Relaxed structures: Y2Al2GeSi

Hydrostatic pressure was applied to Y2Al2GeSi. The atoms and the lattice relaxed at each pressure.

Y2Al2GeSi (Amm2), at 4 GPa, relaxed in PBEsol (GPAW):
{"group": "Amm2", "cell": {"a": 5.617, "b": 3.958, "c": 10.109}, "sites": [["Al", "4c", 0.2533, 0, 0.0021], ["Ge", "2a", 0, 0, 0.3966], ["Si", "2b", 0.5, 0, 0.6015], ["Y", "2a", 0, 0, 0.6924], ["Y", "2b", 0.5, 0, 0.3054]]}

Y2Al2GeSi (Amm2), at 8 GPa, relaxed in PBEsol (GPAW):
{"group": "Amm2", "cell": {"a": 5.553, "b": 3.916, "c": 9.987}, "sites": [["Al", "4c", 0.2532, 0, 0.002], ["Ge", "2a", 0, 0, 0.3967], ["Si", "2b", 0.5, 0, 0.6014], ["Y", "2a", 0, 0, 0.6929], ["Y", "2b", 0.5, 0, 0.3049]]}

Y2Al2GeSi (Amm2), at 16 GPa, relaxed in PBEsol (GPAW):
{"group": "Amm2", "cell": {"a": 5.447, "b": 3.846, "c": 9.784}, "sites": [["Al", "4c", 0.2531, 0, 0.0019], ["Ge", "2a", 0, 0, 0.3969], ["Si", "2b", 0.5, 0, 0.6013], ["Y", "2a", 0, 0, 0.6936], ["Y", "2b", 0.5, 0, 0.3043]]}
